Relaxed structures: Fe2O3

In Fe2O3, one O atom in 24 (site 1 of 2) was replaced by C, Si or As. All runs used one cell of 40 atoms, in which the atoms and the lattice relaxed.

C substituting for O (site 1 of 2) in Fe2O3 (Pbcn), 1 in 24, spin-polarized, relaxed in PBEsol (doubtful):
{"group": "C2", "cell": {"a": 9.941, "b": 9.613, "c": 6.87, "beta": 90.1}, "sites": [["C", "2a", 0, 0.5917, 0], ["Fe", "4c", 0.1049, 0.2521, 0.1049], ["Fe", "4c", 0.105, 0.0016, 0.394], ["Fe", "4c", 0.106, 0.7403, 0.0978], ["Fe", "4c", 0.1067, 0.4994, 0.3961], ["Fe", "4c", 0.1424, 0.9989, 0.8984], ["Fe", "4c", 0.1424, 0.5036, 0.8981], ["Fe", "4c", 0.1439, 0.7508, 0.6031], ["Fe", "4c", 0.1443, 0.2507, 0.6043], ["O", "2a", 0, 0.0987, 0], ["O", "2b", 0, 0.3463, 0.5], ["O", "2b", 0, 0.8472, 0.5], ["O", "4c", 0.075, 0.5719, 0.6541], ["O", "4c", 0.0753, 0.0712, 0.6563], ["O", "4c", 0.0758, 0.3234, 0.8443], ["O", "4c", 0.0778, 0.8188, 0.8437], ["O", "4c", 0.1667, 0.9304, 0.1574], ["O", "4c", 0.1744, 0.1806, 0.3449], ["O", "4c", 0.1758, 0.6779, 0.3438], ["O", "4c", 0.1771, 0.4291, 0.1558], ["O", "4c", 0.2459, 0.1529, 0.0011], ["O", "4c", 0.2494, 0.9045, 0.4985]]}

Si substituting for O (site 1 of 2) in Fe2O3 (Pbcn), 1 in 24, spin-polarized, relaxed in r2SCAN:
{"group": "C2", "cell": {"a": 11.373, "b": 10.104, "c": 7.414, "beta": 92.39}, "sites": [["Fe", "4c", 0.0905, 0.5108, 0.3887], ["Fe", "4c", 0.0956, 0.0058, 0.4113], ["Fe", "4c", 0.1029, 0.0258, 0.9134], ["Fe", "4c", 0.1386, 0.2571, 0.6094], ["Fe", "4c", 0.1435, 0.761, 0.5874], ["Fe", "4c", 0.1462, 0.7515, 0.0941], ["Fe", "4c", 0.1998, 0.2716, 0.1502], ["Fe", "4c", 0.2086, 0.4991, 0.7705], ["O", "2a", 0, 0.175, 0], ["O", "2b", 0, 0.3472, 0.5], ["O", "2b", 0, 0.8526, 0.5], ["O", "4c", 0.0714, 0.0809, 0.6636], ["O", "4c", 0.0762, 0.5872, 0.6474], ["O", "4c", 0.0879, 0.4138, 0.1571], ["O", "4c", 0.121, 0.9291, 0.1639], ["O", "4c", 0.1238, 0.3418, 0.8551], ["O", "4c", 0.1331, 0.8285, 0.8578], ["O", "4c", 0.1697, 0.6834, 0.3202], ["O", "4c", 0.1905, 0.1667, 0.3642], ["O", "4c", 0.2413, 0.4101, 0.5111], ["O", "4c", 0.2414, 0.6165, 0.9929], ["Si", "2a", 0, 0.3434, 0]]}

Si substituting for O (site 1 of 2) in Fe2O3 (Pbcn), 1 in 24, spin-polarized, relaxed in PBEsol (doubtful):
{"group": "C2", "cell": {"a": 11.205, "b": 9.535, "c": 7.075, "beta": 93.07}, "sites": [["Fe", "4c", 0.0911, 0.5106, 0.4052], ["Fe", "4c", 0.0939, 0.9979, 0.4134], ["Fe", "4c", 0.1096, 0.0301, 0.9095], ["Fe", "4c", 0.1308, 0.7426, 0.0839], ["Fe", "4c", 0.1443, 0.7571, 0.5739], ["Fe", "4c", 0.1456, 0.2578, 0.6062], ["Fe", "4c", 0.2102, 0.2823, 0.1263], ["Fe", "4c", 0.2187, 0.5018, 0.7583], ["O", "2a", 0, 0.1765, 0], ["O", "2b", 0, 0.3572, 0.5], ["O", "2b", 0, 0.8447, 0.5], ["O", "4c", 0.0621, 0.0772, 0.6518], ["O", "4c", 0.0799, 0.5884, 0.6529], ["O", "4c", 0.0886, 0.4245, 0.1688], ["O", "4c", 0.1232, 0.8303, 0.8301], ["O", "4c", 0.1236, 0.9283, 0.1691], ["O", "4c", 0.1329, 0.348, 0.861], ["O", "4c", 0.1673, 0.6772, 0.3259], ["O", "4c", 0.1938, 0.1601, 0.3501], ["O", "4c", 0.2288, 0.6016, 0.9882], ["O", "4c", 0.2467, 0.9182, 0.4939], ["Si", "2a", 0, 0.3534, 0]]}
